Relaxed structures: MgCd2ZnS4

Films of MgCd2ZnS4 with (010) faces were cut to different thicknesses. Each has the bulk's composition, and bare surfaces. Indices refer to the conventional cell of the ordered crystal (Cm). On the hexagonal axes of the simpler crystal in which Mg and Zn aren't told apart, (010) is of the type {11-20}. The in-plane lattice was held at the bulk's, and all atoms relaxed.

The (010) surface of MgCd2ZnS4 (Cm), 4.0 Å film, relaxed in PBEsol (VASP):
16
Lattice="13.107 -0.0002 0 -0.0035 6.9492 0 0 0 15.0013" pbc="T T F"
S 2.295 3.49 6.055
S 12.159 1.076 6.431
S 5.785 1.206 6.457
S 8.775 3.506 6.454
Cd 3.418 1.529 7.006
Mg 0.158 3.099 7.022
Zn 6.678 3.131 7.209
Cd 9.902 1.493 7.309
Cd 3.347 4.968 7.692
Zn 0.123 6.605 7.792
Cd 9.97 5.003 7.995
Mg 6.709 6.574 7.979
S 2.223 0.031 8.547
S 12.336 4.68 8.544
S 5.603 4.551 8.57
S 8.85 0.016 8.947

The (010) surface of MgCd2ZnS4 (Cm), 6.0 Å film, relaxed in PBEsol (VASP):
24
Lattice="13.107 -0.0002 0 -0.0035 6.9492 0 0 0 17.0026" pbc="T T F"
S 8.822 3.578 6.335
S 2.384 3.689 6.263
S 5.79 1.076 6.427
S 12.353 0.999 6.481
Cd 9.989 1.486 6.809
Cd 3.43 1.557 6.809
Mg 0.139 3.188 6.818
Zn 6.732 3.037 6.966
S 8.872 0.01 8.501
Zn 12.986 0.037 8.501
S 2.273 0.072 8.501
S 5.722 4.467 8.501
Cd 3.104 4.609 8.501
Cd 9.69 4.579 8.501
S 12.275 4.669 8.501
Mg 6.407 6.875 8.501
Zn 6.732 3.037 10.037
Cd 9.989 1.486 10.194
Cd 3.43 1.557 10.194
Mg 0.139 3.188 10.185
S 12.353 0.999 10.522
S 5.79 1.076 10.575
S 8.822 3.578 10.668
S 2.384 3.689 10.74

The (010) surface of MgCd2ZnS4 (Cm), 8.0 Å film, relaxed in PBEsol (VASP):
32
Lattice="13.107 -0.0002 0 -0.0035 6.9492 0 0 0 19.004" pbc="T T F"
S 2.382 3.618 6.134
S 8.832 3.554 6.31
S 5.806 1.154 6.407
S 12.34 1.008 6.533
Cd 3.443 1.552 6.878
Cd 10.005 1.519 6.989
Mg 0.22 3.133 6.973
Zn 6.76 3.081 7.048
Cd 3.218 4.634 8.247
Cd 9.739 4.632 8.37
Mg 6.442 6.92 8.405
S 2.294 0.028 8.497
S 5.766 4.528 8.54
S 12.286 4.66 8.545
Zn 13.02 6.913 8.455
S 8.883 0.026 8.634
S 2.328 3.501 10.37
S 12.321 1.053 10.464
S 5.734 1.186 10.459
Zn 6.468 3.438 10.548
S 8.846 3.502 10.507
Cd 3.187 1.157 10.634
Mg 12.998 3.446 10.598
Cd 9.773 1.159 10.757
Cd 3.45 4.993 12.015
Zn 0.205 6.556 11.956
Mg 6.772 6.607 12.031
Cd 9.995 5.026 12.126
S 5.785 4.482 12.47
S 12.358 4.629 12.597
S 2.281 0.08 12.694
S 8.937 0.143 12.87

The (010) surface of MgCd2ZnS4 (Cm), 10.0 Å film, relaxed in PBEsol (VASP):
40
Lattice="13.107 -0.0002 0 -0.0035 6.9492 0 0 0 21.0053" pbc="T T F"
S 2.432 3.661 6.198
S 8.821 3.578 6.289
S 5.823 1.115 6.448
S 12.386 1.036 6.539
Cd 10.033 1.544 6.858
Cd 3.465 1.559 6.853
Mg 0.242 3.175 6.939
Zn 6.773 3.052 7.053
S 2.293 0.017 8.442
Cd 3.224 4.611 8.372
Cd 9.736 4.605 8.387
S 8.896 0.01 8.452
Zn 13.03 0.01 8.499
S 12.287 4.703 8.495
Mg 6.452 6.896 8.472
S 5.778 4.502 8.561
Cd 9.814 1.113 10.503
S 12.356 1.085 10.503
Cd 3.194 1.152 10.503
S 5.736 1.164 10.503
Zn 6.507 3.395 10.503
S 2.341 3.525 10.503
S 8.866 3.469 10.503
Mg 12.999 3.499 10.503
S 5.778 4.502 12.445
Zn 13.03 0.01 12.506
S 12.287 4.703 12.511
Mg 6.452 6.896 12.533
S 2.293 0.017 12.564
S 8.896 0.01 12.554
Cd 3.224 4.611 12.633
Cd 9.736 4.605 12.619
Zn 6.773 3.052 13.953
Cd 10.033 1.544 14.147
Mg 0.242 3.175 14.066
Cd 3.465 1.559 14.153
S 12.386 1.036 14.466
S 5.823 1.115 14.558
S 8.821 3.578 14.716
S 2.432 3.661 14.808
